Relaxed structures: Pb2ZrTiO6

In Pb2ZrTiO6, every Ti atom was replaced by Ru, Sn or Hf. Each began in the structure of Pb2ZrTiO6, and the atoms and the lattice relaxed within its symmetry.

Pb2ZrTiO6 (Pmm2), relaxed in LDA (VASP):
{"group": "Pmm2", "cell": {"a": 3.982, "b": 7.885, "c": 4.205}, "sites": [["O", "1a", 0, 0, 0.5018], ["O", "1b", 0, 0.5, 0.5221], ["O", "1c", 0.5, 0, 0], ["O", "1d", 0.5, 0.5, 0.9668], ["O", "2h", 0.5, 0.238, 0.5121], ["Pb", "2g", 0, 0.2403, 0.8754], ["Ti", "1c", 0.5, 0, 0.4203], ["Zr", "1d", 0.5, 0.5, 0.4335]]}

Pb2ZrRuO6 (Pmm2), spin-polarized, unstable to distortion according to a learned potential, relaxed in LDA (VASP):
{"group": "Pmm2", "cell": {"a": 3.994, "b": 8.077, "c": 4.021}, "sites": [["O", "1a", 0, 0, 0.5009], ["O", "1b", 0, 0.5, 0.5237], ["O", "1c", 0.5, 0, 0.9729], ["O", "1d", 0.5, 0.5, 0.9613], ["O", "2h", 0.5, 0.2429, 0.4837], ["Pb", "2g", 0, 0.2438, 0.8914], ["Ru", "1c", 0.5, 0, 0.4649], ["Zr", "1d", 0.5, 0.5, 0.4457]]}

Pb2ZrSnO6 (Pmm2), unstable to distortion according to a learned potential, relaxed in LDA (VASP):
{"group": "Pmm2", "cell": {"a": 4.074, "b": 8.11, "c": 4.16}, "sites": [["O", "1a", 0, 0, 0.5132], ["O", "1b", 0, 0.5, 0.5169], ["O", "1c", 0.5, 0, 0.9661], ["O", "1d", 0.5, 0.5, 0.9667], ["O", "2h", 0.5, 0.2469, 0.5042], ["Pb", "2g", 0, 0.2469, 0.8796], ["Sn", "1c", 0.5, 0, 0.4486], ["Zr", "1d", 0.5, 0.5, 0.4406]]}

Pb2ZrHfO6 (Pmm2), unstable to distortion according to a learned potential, relaxed in LDA (VASP):
{"group": "Pmm2", "cell": {"a": 4.074, "b": 8.151, "c": 4.183}, "sites": [["Hf", "1c", 0.5, 0, 0.4416], ["O", "1a", 0, 0, 0.5085], ["O", "1b", 0, 0.5, 0.5171], ["O", "1c", 0.5, 0, 0.9703], ["O", "1d", 0.5, 0.5, 0.969], ["O", "2h", 0.5, 0.2482, 0.5126], ["Pb", "2g", 0, 0.2486, 0.874], ["Zr", "1d", 0.5, 0.5, 0.4399]]}

Pb2ZrSnO6 (Pmm2), held on the lattice of Pb2ZrTiO6, relaxed in LDA (VASP):
{"group": "Pmm2", "cell": {"a": 3.982, "b": 7.885, "c": 4.205}, "sites": [["O", "1a", 0, 0, 0.5146], ["O", "1b", 0, 0.5, 0.5217], ["O", "1c", 0.5, 0, 0.9645], ["O", "1d", 0.5, 0.5, 0.9613], ["O", "2h", 0.5, 0.2472, 0.5098], ["Pb", "2g", 0, 0.2473, 0.8858], ["Sn", "1c", 0.5, 0, 0.4388], ["Zr", "1d", 0.5, 0.5, 0.4275]]}
